Relaxed structures: WSi2

The crystal structure of WSi2 was changed from P6422 to Fddd, AlB2 type, fluorite or MoSi2 type. The composition was held, and the atoms and the lattice relaxed within each structure's symmetry.

WSi2 (Fddd), relaxed in PBE:
{"group": "Fddd", "origin": 2, "cell": {"a": 4.952, "b": 9.054, "c": 16.933}, "sites": [["Si", "16f", 0.125, 0.2948, 0.625], ["Si", "16g", 0.125, 0.125, 0.0545], ["W", "16g", 0.125, 0.125, 0.4989]]}
